Crystal record: CaScAg2Pb2 (P-3m1)

This crystal was built from CaScCu2Ge2 (P-3m1) by replacing Ge by Pb, then replacing Cu by Ag.

Method
Structure relaxed by r2SCAN in a DFT program. Relaxed separately: the hybrid HSE06, PBEsol and the machine-learned potential PET-OMat-S.

Computing times, on virtual CPUs of a shared AMD EPYC server
Method | k-points | One run
r2SCAN | 10×10×6 | 53 s on 1 CPU
PBEsol | 10×10×6 | 42 s on 1 CPU
r2SCAN+rVV10 | 10×10×6 | 40 s on 1 CPU
HSE06 | 8×8×5 | 56 s on 6 CPUs
PET-OMat-S | n/a | under 1 s on 1 CPU
One run is the wall time to compute the 6-atom cell from scratch, at fixed geometry with those k-points, plus any analysis of its bands, orbitals and charges, which differs between methods.

HSE06 tends to make a metal's bands too wide and its moments too large, so a GGA is often nearer to measurement. The density of states is a broadened average over interpolated bands, and can be 20% or more from the value at the Fermi level itself.

Properties
Formation energy (eV/atom): r2SCAN gives −0.383, HSE06 gives −0.368, PBEsol gives −0.348, PET-OMat-S gives −0.308
Volume per atom (Å³): r2SCAN gives 24.46, HSE06 gives 24.69, PBEsol gives 23.54, PET-OMat-S gives 24.86
Bulk modulus (GPa): HSE06 gives 48, PBEsol gives 54, PET-OMat-S gives 46
Density of states at E_F (states/eV per atom): r2SCAN gives 0.46, HSE06 gives 0.37, PBEsol gives 0.53
Shear modulus (GPa): PBEsol gives 23, PET-OMat-S gives 20
Debye temperature from elasticity (K): PBEsol gives 194, PET-OMat-S gives 181
Highest phonon at Γ (cm⁻¹): r2SCAN gives 196, HSE06 gives 201, PBEsol gives 205, PET-OMat-S gives 188

It has no band gap in r2SCAN, and the states at the Fermi level are mainly Pb p and Sc d. It has none in HSE06 either.

Stability
At 0 K, r2SCAN finds no imaginary vibration at the zone centre.

Structure
The crystal is trigonal (P-3m1). Its primitive cell in fractional coordinates:
a, b, c = 4.771, 4.771, 7.445 Å; α, β, γ = 90°, 90°, 120°
Ca 0 0 0
Sc 0 0 0.5
Ag 0.3333 0.6667 0.3346
Ag 0.6667 0.3333 0.6654
Pb 0.3333 0.6667 0.7464
Pb 0.6667 0.3333 0.2536